Relaxed structures: MnCo2Ge

Superlattices of MnCo2Ge and MnCo2Al were built with (001) interfaces. Each has n planes of Ge and then n of Al, and n was varied. Each stands free: its atoms and lattice relaxed, so the two kinds of layer share one in-plane lattice. The two pure crystals are given unstrained, in the same structure.

MnCo2Ge (Fm-3m), spin-polarized, relaxed in WC (GPAW):
{"group": "Fm-3m", "cell": {"a": 5.677}, "sites": [["Co", "8c", 0.25, 0.25, 0.25], ["Ge", "4b", 0, 0, 0.5], ["Mn", "4a", 0, 0, 0]]}

MnCo2Ge (Fm-3m), spin-polarized, relaxed in r2SCAN (GPAW):
{"group": "Fm-3m", "cell": {"a": 5.698}, "sites": [["Co", "8c", 0.25, 0.25, 0.25], ["Ge", "4b", 0, 0, 0.5], ["Mn", "4a", 0, 0, 0]]}

Mn2Co4AlGe (P4/mmm), 1 + 1 superlattice, spin-polarized, relaxed in WC (GPAW):
{"group": "P4/mmm", "cell": {"a": 4.002, "c": 5.664}, "sites": [["Al", "1c", 0.5, 0.5, 0], ["Co", "4i", 0, 0.5, 0.2524], ["Ge", "1b", 0, 0, 0.5], ["Mn", "1a", 0, 0, 0], ["Mn", "1d", 0.5, 0.5, 0.5]]}

Mn2Co4AlGe (P4/mmm), 1 + 1 superlattice, spin-polarized, relaxed in r2SCAN (GPAW):
{"group": "P4/mmm", "cell": {"a": 4.021, "c": 5.688}, "sites": [["Al", "1c", 0.5, 0.5, 0], ["Co", "4i", 0, 0.5, 0.2525], ["Ge", "1b", 0, 0, 0.5], ["Mn", "1a", 0, 0, 0], ["Mn", "1d", 0.5, 0.5, 0.5]]}

MnCo2Al (Fm-3m), spin-polarized, relaxed in WC (GPAW):
{"group": "Fm-3m", "cell": {"a": 5.646}, "sites": [["Al", "4b", 0, 0, 0.5], ["Co", "8c", 0.25, 0.25, 0.25], ["Mn", "4a", 0, 0, 0]]}
